Relaxed structures: Ru3Rh2CoAl6

Films of Ru3Rh2CoAl6 with (001) faces were cut to different thicknesses. Each has the bulk's composition, and bare surfaces. Indices refer to the conventional cell of the ordered crystal (Immm). On the cubic axes of the simpler crystal in which Co and Rh aren't told apart, (001) is of the type {110}. The in-plane lattice was held at the bulk's, and all atoms relaxed.

Ru3Rh2CoAl6 (Immm), relaxed in PBEsol:
{"group": "Immm", "cell": {"a": 4.169, "b": 5.907, "c": 12.507}, "sites": [["Al", "4g", 0, 0.2436, 0], ["Al", "8l", 0, 0.2533, 0.3358], ["Co", "2b", 0, 0.5, 0.5], ["Rh", "4j", 0, 0.5, 0.1665], ["Ru", "2c", 0, 0, 0.5], ["Ru", "4i", 0, 0, 0.1661]]}

Ru3Rh2CoAl6 (Immm), relaxed in r2SCAN+rVV10:
{"group": "Immm", "cell": {"a": 4.168, "b": 5.904, "c": 12.506}, "sites": [["Al", "4g", 0, 0.2436, 0], ["Al", "8l", 0, 0.2534, 0.3358], ["Co", "2b", 0, 0.5, 0.5], ["Rh", "4j", 0, 0.5, 0.1666], ["Ru", "2c", 0, 0, 0.5], ["Ru", "4i", 0, 0, 0.1659]]}

The (001) surface of Ru3Rh2CoAl6 (Immm), 6.3 Å film, relaxed in r2SCAN:
12
Lattice="5.9168 0 0 0 4.1765 0 0 0 17.1658" pbc="T T F"
Al 1.499 0 6.53
Al 4.418 0 6.53
Rh 0 2.088 6.551
Ru 2.958 2.088 6.554
Ru 0 0 8.583
Co 2.958 0 8.583
Al 1.52 2.088 8.583
Al 4.396 2.088 8.583
Al 1.499 0 10.636
Al 4.418 0 10.636
Rh 0 2.088 10.615
Ru 2.958 2.088 10.612

The (001) surface of Ru3Rh2CoAl6 (Immm), 6.3 Å film, relaxed in PBEsol:
12
Lattice="5.9068 0 0 0 4.1692 0 0 0 17.1658" pbc="T T F"
Al 1.495 0 6.52
Al 4.411 0 6.52
Rh 0 2.085 6.563
Ru 2.953 2.085 6.556
Ru 0 0 8.583
Co 2.953 0 8.583
Al 1.519 2.085 8.583
Al 4.388 2.085 8.583
Al 1.495 0 10.646
Al 4.411 0 10.646
Rh 0 2.085 10.603
Ru 2.953 2.085 10.61

The (001) surface of Ru3Rh2CoAl6 (Immm), 6.3 Å film, relaxed in r2SCAN+rVV10:
12
Lattice="5.9044 0 0 0 4.1678 0 0 0 17.1658" pbc="T T F"
Al 1.495 0 6.528
Al 4.409 0 6.528
Rh 0 2.084 6.555
Ru 2.952 2.084 6.555
Ru 0 0 8.583
Co 2.952 0 8.583
Al 1.518 2.084 8.583
Al 4.387 2.084 8.583
Al 1.495 0 10.638
Al 4.409 0 10.638
Rh 0 2.084 10.611
Ru 2.952 2.084 10.61

The (001) surface of Ru3Rh2CoAl6 (Immm), 12.5 Å film, relaxed in r2SCAN:
24
Lattice="5.9168 0 0 0 4.1765 0 0 0 23.4194" pbc="T T F"
Al 1.5 0 6.542
Al 4.417 0 6.542
Rh 0 2.088 6.528
Ru 2.958 2.088 6.534
Ru 0 0 8.594
Co 2.958 0 8.599
Al 1.517 2.088 8.568
Al 4.4 2.088 8.568
Al 1.497 0 10.644
Al 4.42 0 10.644
Ru 2.958 2.088 10.648
Rh 0 2.088 10.66
Ru 0 0 12.772
Rh 2.958 0 12.76
Al 1.462 2.088 12.775
Al 4.455 2.088 12.775
Co 0 2.088 14.82
Ru 2.958 2.088 14.825
Al 1.442 0 14.851
Al 4.475 0 14.851
Ru 0 0 16.886
Rh 2.958 0 16.892
Al 1.458 2.088 16.878
Al 4.459 2.088 16.878

The (001) surface of Ru3Rh2CoAl6 (Immm), 12.5 Å film, relaxed in PBEsol:
24
Lattice="5.9068 0 0 0 4.1692 0 0 0 23.4194" pbc="T T F"
Al 1.499 0 6.532
Al 4.408 0 6.532
Ru 2.953 2.085 6.543
Rh 0 2.085 6.55
Ru 0 0 8.594
Co 2.953 0 8.605
Al 1.516 2.085 8.58
Al 4.391 2.085 8.58
Al 1.494 0 10.639
Al 4.413 0 10.639
Rh 0 2.085 10.664
Ru 2.953 2.085 10.658
Ru 0 0 12.761
Rh 2.953 0 12.755
Al 1.459 2.085 12.78
Al 4.447 2.085 12.78
Al 1.437 0 14.84
Al 4.47 0 14.84
Co 0 2.085 14.814
Ru 2.953 2.085 14.825
Ru 0 0 16.876
Rh 2.953 0 16.869
Al 1.455 2.085 16.887
Al 4.452 2.085 16.887

The (001) surface of Ru3Rh2CoAl6 (Immm), 12.5 Å film, relaxed in r2SCAN+rVV10:
24
Lattice="5.9044 0 0 0 4.1678 0 0 0 23.4194" pbc="T T F"
Al 1.497 0 6.545
Al 4.408 0 6.545
Rh 0 2.084 6.538
Ru 2.952 2.084 6.542
Ru 0 0 8.599
Co 2.952 0 8.604
Al 1.514 2.084 8.576
Al 4.39 2.084 8.576
Al 1.494 0 10.645
Al 4.411 0 10.645
Rh 0 2.084 10.662
Ru 2.952 2.084 10.652
Ru 0 0 12.768
Rh 2.952 0 12.757
Al 1.458 2.084 12.774
Al 4.446 2.084 12.774
Al 1.438 0 14.844
Al 4.466 0 14.844
Co 0 2.084 14.815
Ru 2.952 2.084 14.82
Ru 0 0 16.877
Rh 2.952 0 16.882
Al 1.456 2.084 16.874
Al 4.449 2.084 16.874

The (001) surface of Ru3Rh2CoAl6 (Immm), 18.8 Å film, relaxed in r2SCAN:
36
Lattice="5.9168 0 0 0 4.1765 0 0 0 29.673" pbc="T T F"
Al 1.502 0 6.531
Al 4.415 0 6.531
Rh 0 2.088 6.515
Ru 2.958 2.088 6.526
Ru 0 0 8.58
Co 2.958 0 8.59
Al 1.515 2.088 8.559
Al 4.401 2.088 8.559
Al 1.494 0 10.634
Al 4.423 0 10.634
Rh 0 2.088 10.647
Ru 2.958 2.088 10.639
Rh 2.958 0 12.745
Ru 0 0 12.756
Al 1.457 2.088 12.777
Al 4.46 2.088 12.777
Al 1.439 0 14.836
Al 4.477 0 14.836
Co 0 2.088 14.836
Ru 2.958 2.088 14.836
Ru 0 0 16.917
Rh 2.958 0 16.928
Al 1.457 2.088 16.896
Al 4.46 2.088 16.896
Al 1.494 0 19.039
Al 4.423 0 19.039
Rh 0 2.088 19.026
Ru 2.958 2.088 19.034
Ru 0 0 21.093
Co 2.958 0 21.083
Al 1.515 2.088 21.114
Al 4.401 2.088 21.114
Al 1.502 0 23.142
Al 4.415 0 23.142
Ru 2.958 2.088 23.147
Rh 0 2.088 23.158

The (001) surface of Ru3Rh2CoAl6 (Immm), 18.8 Å film, relaxed in PBEsol:
36
Lattice="5.9068 0 0 0 4.1692 0 0 0 29.673" pbc="T T F"
Al 1.501 0 6.526
Al 4.406 0 6.526
Rh 0 2.085 6.543
Ru 2.953 2.085 6.546
Ru 0 0 8.587
Co 2.953 0 8.603
Al 1.514 2.085 8.577
Al 4.393 2.085 8.577
Al 1.492 0 10.637
Al 4.415 0 10.637
Rh 0 2.085 10.657
Ru 2.953 2.085 10.655
Rh 2.953 0 12.749
Ru 0 0 12.754
Al 1.454 2.085 12.783
Al 4.452 2.085 12.783
Al 1.437 0 14.836
Al 4.47 0 14.836
Co 0 2.085 14.836
Ru 2.953 2.085 14.836
Ru 0 0 16.919
Rh 2.953 0 16.924
Al 1.454 2.085 16.89
Al 4.452 2.085 16.89
Al 1.492 0 19.036
Al 4.415 0 19.036
Rh 0 2.085 19.016
Ru 2.953 2.085 19.018
Ru 0 0 21.086
Co 2.953 0 21.07
Al 1.514 2.085 21.096
Al 4.393 2.085 21.096
Al 1.501 0 23.147
Al 4.406 0 23.147
Rh 0 2.085 23.13
Ru 2.953 2.085 23.127

The (001) surface of Ru3Rh2CoAl6 (Immm), 18.8 Å film, relaxed in r2SCAN+rVV10:
36
Lattice="5.9044 0 0 0 4.1678 0 0 0 29.673" pbc="T T F"
Al 1.498 0 6.54
Al 4.406 0 6.54
Rh 0 2.084 6.531
Ru 2.952 2.084 6.541
Ru 0 0 8.592
Co 2.952 0 8.602
Al 1.513 2.084 8.573
Al 4.392 2.084 8.573
Al 1.491 0 10.642
Al 4.413 0 10.642
Ru 2.952 2.084 10.65
Rh 0 2.084 10.656
Rh 2.952 0 12.749
Ru 0 0 12.759
Al 1.454 2.084 12.782
Al 4.451 2.084 12.782
Al 1.436 0 14.836
Al 4.468 0 14.836
Co 0 2.084 14.836
Ru 2.952 2.084 14.836
Ru 0 0 16.914
Rh 2.952 0 16.924
Al 1.454 2.084 16.891
Al 4.451 2.084 16.891
Al 1.491 0 19.031
Al 4.413 0 19.031
Rh 0 2.084 19.017
Ru 2.952 2.084 19.023
Ru 0 0 21.081
Co 2.952 0 21.071
Al 1.513 2.084 21.1
Al 4.392 2.084 21.1
Al 1.498 0 23.133
Al 4.406 0 23.133
Rh 0 2.084 23.142
Ru 2.952 2.084 23.132
